Computed properties of PtGe3SSe3 (R3m)

This crystal was derived from SnGe3SSe3 (R3m; itself made from GeSe by substitution) by replacing Sn by Pt.

Method
PBE: plane-wave DFT (VASP), gave the structure
SevenNet-0: machine-learned potential, relaxed for itself

Computing times, on virtual CPUs of a shared server
Method | k-points | One run
PBE (VASP) | 11×11×11 | 2.2 min on 6 CPUs
r2SCAN (VASP) | 11×11×11 | 8.3 min on 6 CPUs
SevenNet-0 | n/a | under 1 s on 1 CPU
One run is the wall time to compute the 8-atom cell from scratch, at fixed geometry with those k-points, plus any analysis of its bands, orbitals and charges, which differs between methods.

A machine-learned potential finds that this structure, once disturbed, distorts and gains at least 55 meV per atom. The density of states is a broadened average over interpolated bands, and can be 20% or more from the value at the Fermi level itself. The formation energy's elemental references include the S8 molecule.

Properties
Method | Formation energy (eV/atom) | Volume per atom (Å³) | Density of states at E_F (states/eV per atom)
PBE | −0.114 | 20.63 | 0.65
SevenNet-0 | −0.226 | 21.84 | n/a

It has no band gap in PBE, and the states at the Fermi level are mainly Pt d, Ge p and Se p.

Stability
At 0 K, SevenNet-0 finds it unstable, with imaginary vibration at the zone centre (down to 44i cm⁻¹).

Structure
data_PtGe3SSe3
_symmetry_space_group_name_H-M 'R3m'
_symmetry_Int_Tables_number 160
_cell_length_a 3.911
_cell_length_b 3.911
_cell_length_c 37.377
_cell_angle_alpha 90
_cell_angle_beta 90
_cell_angle_gamma 120
loop_
_atom_site_label
_atom_site_fract_x
_atom_site_fract_y
_atom_site_fract_z
S1 0 0 0.1271
Ge1 0 0 0.9969
Ge2 0 0 0.7529
Ge3 0 0 0.5016
Se1 0 0 0.3742
Se2 0 0 0.8794
Se3 0 0 0.6187
Pt1 0 0 0.2493